Relaxed structures: Ba2H3NSe6

In Ba2H3NSe6, a fraction x of the Ba atoms was replaced by Sr. Every composition used one cell of 24 atoms with 4 of these sites, and the atoms and the lattice relaxed.

Ba2H3NSe6 (P-62m), relaxed in r2SCAN:
{"group": "P-62m", "cell": {"a": 8.617, "c": 4.603}, "sites": [["Ba", "2c", "1/3", "2/3", 0], ["H", "3g", 0, 0.309, 0.5], ["N", "1a", 0, 0, 0], ["Se", "3f", 0, 0.7875, 0], ["Se", "3g", 0, 0.48, 0.5]]}

Ba3SrH6N2Se12 (P-6), relaxed in PBE:
{"group": "P-6", "cell": {"a": 8.603, "c": 9.148}, "sites": [["Ba", "1b", 0, 0, 0.5], ["Ba", "1c", "1/3", "2/3", 0], ["Ba", "1d", "1/3", "2/3", 0.5], ["H", "6l", 0.3531, 0.0244, 0.2428], ["N", "1e", "2/3", "1/3", 0], ["N", "1f", "2/3", "1/3", 0.5], ["Se", "3j", 0.4494, 0.3293, 0], ["Se", "3k", 0.452, 0.3336, 0.5], ["Se", "6l", 0.1479, 0.3272, 0.2445], ["Sr", "1a", 0, 0, 0]]}

BaSrH3NSe6 (P-62c), relaxed in PBE:
{"group": "P-62c", "cell": {"a": 8.537, "c": 9.051}, "sites": [["Ba", "2c", "1/3", "2/3", 0.25], ["H", "6g", 0, 0.3083, 0], ["N", "2b", 0, 0, 0.25], ["Se", "6g", 0, 0.4827, 0], ["Se", "6h", 0.0048, 0.7856, 0.75], ["Sr", "2d", "1/3", "2/3", 0.75]]}

BaSr3H6N2Se12 (P-6), relaxed in PBE:
{"group": "P-6", "cell": {"a": 8.465, "c": 8.932}, "sites": [["Ba", "1f", "2/3", "1/3", 0.5], ["H", "6l", 0.0043, 0.3065, 0.2434], ["N", "1a", 0, 0, 0], ["N", "1b", 0, 0, 0.5], ["Se", "3j", 0.2192, 0.2186, 0], ["Se", "3k", 0.0047, 0.784, 0.5], ["Se", "6l", 0.0059, 0.4832, 0.2447], ["Sr", "1c", "1/3", "2/3", 0], ["Sr", "1d", "1/3", "2/3", 0.5], ["Sr", "1e", "2/3", "1/3", 0]]}

Sr2H3NSe6 (P-62m), relaxed in r2SCAN:
{"group": "P-62m", "cell": {"a": 8.342, "c": 4.381}, "sites": [["H", "3g", 0, 0.7032, 0.5], ["N", "1a", 0, 0, 0], ["Se", "3f", 0, 0.2197, 0], ["Se", "3g", 0, 0.5267, 0.5], ["Sr", "2c", "1/3", "2/3", 0]]}

Sr2H3NSe6 (P-62m), relaxed in PBE:
{"group": "P-62m", "cell": {"a": 8.392, "c": 4.413}, "sites": [["H", "3g", 0, 0.3007, 0.5], ["N", "1a", 0, 0, 0], ["Se", "3f", 0, 0.7794, 0], ["Se", "3g", 0, 0.4781, 0.5], ["Sr", "2c", "1/3", "2/3", 0]]}
